Relaxed structures: Mg2Si

In Mg2Si, a fraction x of the Mg atoms was replaced by Ca. Every composition used one cell of 12 atoms with 8 of these sites, and the atoms and the lattice relaxed.

CaMgSi (F-43m), relaxed in PBE (VASP):
{"group": "F-43m", "cell": {"a": 6.744}, "sites": [["Ca", "4c", 0.25, 0.25, 0.25], ["Mg", "4d", 0.25, 0.25, 0.75], ["Si", "4a", 0, 0, 0]]}

Ca2Si (Fm-3m), relaxed in PBE (VASP):
{"group": "Fm-3m", "cell": {"a": 7.17}, "sites": [["Ca", "8c", 0.25, 0.25, 0.25], ["Si", "4a", 0, 0, 0]]}
